Relaxed structures: La4Ti3O12

In La4Ti3O12, one O atom in 24 (4-fold site) was replaced by P or S. All runs used one cell of 38 atoms, in which the atoms and the lattice relaxed.

P substituting for O (4-fold site) in La4Ti3O12 (R-3), 1 in 24, spin-polarized, relaxed in HSE06:
38
Lattice="-5.6065 0.0276 -0.1306 2.827 -4.8138 0.1141 0.3921 3.0223 18.5421" pbc="T T T"
Ti -5.438 -0.028 0.175
O -3.015 -3.242 1.218
O -1.114 -1.162 1.193
O -3.933 -0.552 1.197
La 0.148 -3.256 1.532
Ti -2.687 -1.646 2.592
O -2.299 -0.02 3.333
O -1.474 -2.774 3.381
O 1.306 -2.131 3.465
La 0.089 -0.053 3.906
La 0.075 -3.232 5.654
O -3.973 -0.454 5.683
O 2.47 -3.267 5.839
O -1.157 -1.149 5.758
Ti -2.763 -1.635 6.584
O 1.132 -2.167 7.823
O -2.501 0.014 7.827
La 0.002 -0.016 7.818
O -1.646 -2.677 7.878
Ti 0.047 -3.231 9.087
O -0.396 -1.504 9.907
O -4.107 0.497 9.907
O -1.266 1.179 9.914
La -2.774 -1.558 10.178
Ti 0.069 -0.229 11.326
O -1.573 -0.367 12.128
O 1.082 -1.382 12.155
P -4.89 1.805 12.731
La -2.095 1.452 13.449
O -3.406 0.203 15.384
O 0.236 -1.858 15.557
La -2.152 -1.832 15.582
O -0.631 0.837 15.555
Ti 0.629 -0.242 16.382
La -2.206 1.367 17.552
O 0.962 1.403 17.622
O 1.87 -1.357 17.684
O -0.978 -0.746 17.693

P substituting for O (4-fold site) in La4Ti3O12 (R-3), 1 in 24, spin-polarized, relaxed in PBEsol:
38
Lattice="-5.5821 0.0272 -0.1199 2.8146 -4.7976 0.0959 0.3613 3.0588 18.2818" pbc="T T T"
Ti -5.432 -0.007 0.16
O -3.015 -3.207 1.205
O -1.135 -1.141 1.175
O -3.927 -0.542 1.193
La 0.131 -3.227 1.483
Ti -2.689 -1.624 2.563
O -1.456 -2.752 3.346
O -2.31 0.016 3.307
O 1.277 -2.123 3.43
La 0.078 -0.039 3.816
La 0.07 -3.212 5.551
O -1.129 -1.125 5.649
O -3.966 -0.453 5.605
O 2.455 -3.26 5.739
Ti -2.741 -1.617 6.487
O -1.538 -2.698 7.718
O -2.441 0.007 7.73
La 0.019 -0.019 7.713
O 1.237 -2.139 7.801
Ti 0.036 -3.223 8.976
O -0.418 -1.508 9.788
O -4.111 0.493 9.769
O -1.271 1.133 9.887
La -2.801 -1.561 10.023
Ti 0.026 -0.196 11.198
O 1.094 -1.354 12.004
O -1.599 -0.438 12.066
P -4.918 1.82 12.533
La -2.138 1.486 13.227
O -3.427 0.286 15.125
O 0.182 -1.793 15.286
La -2.191 -1.743 15.29
O -0.696 0.919 15.292
Ti 0.574 -0.167 16.113
La -2.244 1.436 17.28
O 0.911 1.473 17.344
O 1.817 -1.271 17.4
O -1 -0.664 17.426

P substituting for O (4-fold site) in La4Ti3O12 (R-3), 1 in 24, spin-polarized, relaxed in r2SCAN:
38
Lattice="-5.62 0.0262 -0.1252 2.8326 -4.8293 0.1052 0.377 3.0559 18.508" pbc="T T T"
Ti -5.462 -0.018 0.169
O -3.025 -3.244 1.222
O -1.134 -1.15 1.193
O -3.956 -0.554 1.205
La 0.139 -3.257 1.509
Ti -2.702 -1.643 2.593
O -2.324 -0.004 3.338
O -1.47 -2.769 3.382
O 1.302 -2.142 3.466
La 0.083 -0.045 3.875
La 0.072 -3.239 5.627
O -1.152 -1.139 5.732
O -3.986 -0.461 5.675
O 2.479 -3.276 5.817
Ti -2.763 -1.636 6.569
O -1.592 -2.7 7.836
O -2.483 0.01 7.822
La 0.014 -0.018 7.806
O 1.199 -2.166 7.858
Ti 0.042 -3.246 9.079
O -0.407 -1.517 9.901
O -4.129 0.5 9.886
O -1.276 1.158 9.956
La -2.802 -1.57 10.15
Ti 0.043 -0.217 11.318
O 1.091 -1.371 12.142
O -1.593 -0.4 12.156
P -4.927 1.799 12.701
La -2.129 1.478 13.404
O -3.442 0.25 15.336
La -2.186 -1.793 15.51
O 0.21 -1.83 15.502
O -0.674 0.876 15.51
Ti 0.599 -0.204 16.333
La -2.239 1.41 17.51
O 1.849 -1.315 17.636
O 0.932 1.444 17.579
O -0.995 -0.714 17.655

S substituting for O (4-fold site) in La4Ti3O12 (R-3), 1 in 24, relaxed in HSE06:
38
Lattice="-5.585 0.0145 -0.1016 2.8051 -4.8366 0.0954 0.3087 3.0588 18.3772" pbc="T T T"
Ti -5.452 -0.048 0.167
O -3.035 -3.279 1.19
O -1.136 -1.178 1.164
O -3.936 -0.566 1.173
La 0.109 -3.281 1.504
Ti -2.702 -1.659 2.57
O -2.313 -0.033 3.308
O -1.496 -2.797 3.352
O 1.273 -2.136 3.414
La 0.076 -0.048 3.883
La 0.049 -3.243 5.629
O -1.165 -1.15 5.736
O -3.969 -0.453 5.666
O 2.45 -3.266 5.788
Ti -2.769 -1.645 6.567
O 1.102 -2.167 7.755
O -2.504 0.031 7.801
La 0 -0.004 7.787
O -1.658 -2.686 7.86
Ti 0.043 -3.238 9.043
O -0.375 -1.495 9.871
O -4.065 0.517 9.927
O -1.232 1.208 9.862
La -2.745 -1.573 10.199
Ti 0.072 -0.205 11.29
O -1.581 -0.298 12.036
O 1.056 -1.392 12.116
S -4.96 1.739 12.603
La -2.195 1.472 13.293
O -3.512 0.201 15.228
O 0.09 -1.838 15.34
La -2.282 -1.847 15.383
O -0.762 0.881 15.383
Ti 0.495 -0.228 16.186
La -2.317 1.378 17.373
O 0.836 1.419 17.423
O 1.727 -1.362 17.469
O -1.115 -0.755 17.474

S substituting for O (4-fold site) in La4Ti3O12 (R-3), 1 in 24, relaxed in PBEsol:
38
Lattice="-5.563 0.0111 -0.0902 2.7913 -4.8265 0.0742 0.2771 3.1102 18.0987" pbc="T T T"
Ti -5.447 -0.024 0.151
O -3.035 -3.241 1.172
O -1.151 -1.151 1.153
O -3.926 -0.547 1.165
La 0.093 -3.252 1.449
Ti -2.704 -1.636 2.537
O -1.481 -2.779 3.313
O -2.324 0.005 3.281
O 1.242 -2.126 3.37
La 0.066 -0.031 3.785
La 0.042 -3.228 5.513
O -1.138 -1.132 5.624
O -3.962 -0.448 5.58
O 2.434 -3.263 5.675
Ti -2.753 -1.634 6.46
O -1.574 -2.714 7.698
O 1.182 -2.148 7.704
O -2.452 0.013 7.701
La 0.013 -0.007 7.672
Ti 0.025 -3.24 8.918
O -0.401 -1.509 9.744
O -4.069 0.507 9.78
O -1.233 1.168 9.818
La -2.777 -1.577 10.035
Ti 0.021 -0.185 11.147
O 1.084 -1.356 11.951
O -1.601 -0.359 11.968
S -4.981 1.727 12.412
La -2.234 1.515 13.054
O 0.034 -1.755 15.048
O -3.531 0.299 14.962
La -2.326 -1.744 15.065
O -0.825 0.988 15.108
Ti 0.438 -0.139 15.898
La -2.359 1.465 17.083
O 0.782 1.51 17.13
O 1.662 -1.263 17.171
O -1.148 -0.658 17.181

S substituting for O (4-fold site) in La4Ti3O12 (R-3), 1 in 24, relaxed in r2SCAN:
38
Lattice="-5.5993 0.0135 -0.0951 2.8115 -4.8552 0.084 0.29 3.1018 18.32" pbc="T T T"
Ti -5.477 -0.035 0.16
O -3.043 -3.278 1.191
O -1.151 -1.162 1.168
O -3.955 -0.562 1.178
La 0.101 -3.281 1.473
Ti -2.716 -1.654 2.567
O -1.492 -2.792 3.349
O -2.339 -0.014 3.312
O 1.268 -2.148 3.408
La 0.071 -0.04 3.842
La 0.046 -3.252 5.587
O -3.984 -0.458 5.649
O -1.16 -1.143 5.704
O 2.459 -3.277 5.755
Ti -2.773 -1.647 6.542
O -1.621 -2.708 7.817
O 1.154 -2.171 7.771
O -2.493 0.024 7.789
La 0.009 -0.005 7.765
Ti 0.034 -3.256 9.023
O -0.386 -1.511 9.857
O -4.089 0.518 9.897
O -1.244 1.19 9.894
La -2.775 -1.583 10.156
Ti 0.045 -0.197 11.27
O 1.076 -1.373 12.092
O -1.597 -0.334 12.062
S -4.996 1.738 12.561
La -2.233 1.501 13.225
O -3.547 0.26 15.163
La -2.321 -1.795 15.281
O 0.061 -1.798 15.26
O -0.805 0.936 15.313
Ti 0.461 -0.179 16.112
La -2.356 1.433 17.306
O 1.699 -1.311 17.399
O -1.138 -0.711 17.408
O 0.801 1.472 17.357
